Computed properties of NbMo2GeSi5 (Cm)

NbMo2GeSi5 was modelled from VMo2GeSi5 (Cm; itself made from MoSi2 by substitution) by replacing V by Nb.

VASP relaxed the cell in r2SCAN, with PBE PAW potentials (Si, Ge_d, Nb_sv, Mo_sv), a 500 eV cutoff, Gaussian smearing of 0.1 eV. A copy was also relaxed with PBEsol (GPAW) and the machine-learned potential MACE-MPA-0.

Computing times, on virtual CPUs of a shared Intel Xeon server
Method | k-points | One run
r2SCAN (VASP) | 7×7×7 | not given
r2SCAN (GPAW) | 7×7×7 | 3.8 min on 8 CPUs
PBEsol (GPAW) | 7×7×7 | 2.1 min on 6 CPUs
revTPSS (VASP) | 7×7×7 | not given
MACE-MPA-0 | n/a | under 1 s on 1 CPU
One run is the wall time to compute the 9-atom cell from scratch, at fixed geometry with those k-points, plus any analysis of its bands, orbitals and charges, which differs between methods.

The density of states is a broadened average over interpolated bands, and can be 20% or more from the value at the Fermi level itself.

data_NbMo2GeSi5
_symmetry_space_group_name_H-M 'Cm'
_symmetry_Int_Tables_number 8
_cell_length_a 12.19
_cell_length_b 4.588
_cell_length_c 4.609
_cell_angle_alpha 90
_cell_angle_beta 101.21
_cell_angle_gamma 90
loop_
_atom_site_label
_atom_site_fract_x
_atom_site_fract_y
_atom_site_fract_z
Si1 0.222 0 0.114
Si2 0.1139 0 0.5522
Si3 0.4412 0 0.2192
Si4 0.8873 0 0.4459
Si5 0.7797 0 0.8884
Nb1 0.9996 0 0.0035
Ge1 0.5562 0 0.7768
Mo1 0.3312 0 0.6671
Mo2 0.669 0 0.3331

Formation energy (eV/atom): r2SCAN gives −0.376, PBEsol gives −0.520, MACE-MPA-0 gives −0.428
Volume per atom (Å³): r2SCAN gives 14.05, PBEsol gives 13.94, MACE-MPA-0 gives 14.12
Bulk modulus (GPa): MACE-MPA-0 gives 209
Density of states at E_F (states/eV per atom): r2SCAN gives 0.30, PBEsol gives 0.31

It has no band gap in r2SCAN, and the states at the Fermi level are mainly Mo d and Nb d.

At 0 K, MACE-MPA-0 finds no imaginary vibration in a supercell of 72 atoms.